Monoclinic ZrTa2IrSi4 from first principles

ZrTa2IrSi4 was built from ZrTi2IrSi4 (Pm; itself made from TiSi by substitution) by replacing Ti by Ta.

We optimised the atoms and lattice with plane-wave PBEsol in VASP, keeping the symmetry. For comparison we relaxed it with the machine-learned potential PET-OMat-S.

Computing times, on virtual CPUs of a shared server
Method | k-points | One run
PBEsol (VASP) | 8×10×6 | 3.6 min on 2 CPUs
SCAN (VASP) | 8×10×6 | 5.3 min on 4 CPUs
PET-OMat-S | n/a | under 1 s on 1 CPU
One run is the wall time to compute the 8-atom cell from scratch, at fixed geometry with those k-points, plus any analysis of its bands, orbitals and charges, which differs between methods.

A machine-learned potential finds that this structure, once disturbed, distorts and gains at least 72 meV per atom. The density of states is a broadened average over interpolated bands, and can be 20% or more from the value at the Fermi level itself.

Method | Formation energy (eV/atom) | Volume per atom (Å³) | Bulk modulus (GPa) | Density of states at E_F (states/eV per atom)
PBEsol | −0.519 | 15.22 | n/a | 0.51
PET-OMat-S | −0.466 | 15.58 | 175 | n/a

It has no band gap in PBEsol, and the states at the Fermi level are mainly Ta d and Ir d.

At 0 K, PET-OMat-S finds it unstable, with imaginary vibration in a supercell of 64 atoms (down to 78i cm⁻¹).

data_ZrTa2IrSi4
_symmetry_space_group_name_H-M 'Pm'
_symmetry_Int_Tables_number 6
_cell_length_a 5.164
_cell_length_b 3.831
_cell_length_c 6.188
_cell_angle_alpha 90
_cell_angle_beta 95.89
_cell_angle_gamma 90
loop_
_atom_site_label
_atom_site_fract_x
_atom_site_fract_y
_atom_site_fract_z
Si1 0.8341 0.5 0.5002
Si2 0.1266 0 0.4414
Si3 0.3815 0 0.9614
Si4 0.6706 0.5 0.0852
Ta1 0.3633 0.5 0.672
Ta2 0.1703 0.5 0.174
Zr1 0.8713 0 0.8128
Ir1 0.5823 0 0.3529